Relaxed structures: GaAlO3

In GaAlO3, one Al atom in 8 was replaced by Si, Ge or Sn. All runs used one cell of 40 atoms, in which the atoms and the lattice relaxed.

Sn substituting for Al in GaAlO3 (R3c), 1 in 8, relaxed in PBEsol (VASP):
{"group": "R3", "cell": {"a": 9.923, "c": 13.37}, "sites": [["Al", "3a", 0, 0, 0.8484], ["Al", "9b", 0.0012, 0.502, 0.8518], ["Al", "9b", 0.0019, 0.5016, 0.3512], ["Ga", "3a", 0, 0, 0.1356], ["Ga", "3a", 0, 0, 0.6402], ["Ga", "9b", 0.0095, 0.5048, 0.6405], ["Ga", "9b", 0.168, 0.341, 0.4768], ["O", "9b", 0.0028, 0.1604, 0.2473], ["O", "9b", 0.008, 0.3528, 0.7507], ["O", "9b", 0.0084, 0.8252, 0.0852], ["O", "9b", 0.0085, 0.657, 0.2552], ["O", "9b", 0.01, 0.186, 0.5852], ["O", "9b", 0.012, 0.856, 0.7531], ["O", "9b", 0.157, 0.6851, 0.0904], ["O", "9b", 0.176, 0.0228, 0.9187], ["Sn", "3a", 0, 0, 0.3571]]}
